Orthorhombic V2W2C3 from first principles

V2W2C3 was modelled from Ti2W2C3 (Imm2; itself made from Nb4N3 by substitution) by replacing Ti by V.

The geometry is from r2SCAN (our DFT code, 500 eV cutoff) under symmetry constraints. Single-point runs followed with the hybrid HSE06 (our DFT code). Values from PBEsol (our DFT code) and the machine-learned potential PET-OMat-S follow a separate relaxation.

Computing times, on virtual CPUs of a shared AMD EPYC server
Method | k-points | One run
r2SCAN (our DFT code) | 11×11×11 | 97 s on 1 CPU
PBEsol (our DFT code) | 11×11×11 | 62 s on 1 CPU
MS1 (VASP) | 11×11×11 | not given
HSE06 (our DFT code) | 9×9×9 | 1.7 min on 6 CPUs
PET-OMat-S | n/a | under 1 s on 1 CPU
One run is the wall time to compute the 7-atom cell from scratch, at fixed geometry with those k-points, plus any analysis of its bands, orbitals and charges, which differs between methods.

The formation energy's elemental references include diamond-cubic C. HSE06 tends to make a metal's bands too wide and its moments too large, so a GGA is often nearer to measurement. The density of states is a broadened average over interpolated bands, and can be 20% or more from the value at the Fermi level itself.

The crystal is orthorhombic (Imm2). Its primitive cell in POSCAR format:
V2W2C3
1.0
-2.1042 2.1234 4.1844
2.1042 -2.1234 4.1844
2.1042 2.1234 -4.1844
C V W
3 2 2
Direct
0.7547 0.2547 0.5
0.2459 0.7459 0.5
0.0035 0.0035 0
0.2365 0.2365 0
0.0007 0.5007 0.5
0.5009 0.0009 0.5
0.7578 0.7578 0

Property | Method and value
Formation energy (eV/atom) | r2SCAN gives −0.278, PBEsol gives −0.278, PET-OMat-S gives −0.240
Volume per atom (Å³) | r2SCAN gives 10.68, PBEsol gives 10.52, PET-OMat-S gives 10.84
Bulk modulus (GPa) | PBEsol gives 315, PET-OMat-S gives 282
Density of states at E_F (states/eV per atom) | r2SCAN gives 0.53, HSE06 gives 0.39, PBEsol gives 0.55
Shear modulus (GPa) | PBEsol gives 192, PET-OMat-S gives 159
Debye temperature from elasticity (K) | PBEsol gives 619, PET-OMat-S gives 566

It has no band gap in r2SCAN, and the states at the Fermi level are mainly V d and W d. It has none in HSE06 either.

At 0 K, PBEsol finds an imaginary vibration in a supercell of 448 atoms, which may only come from too few k-points.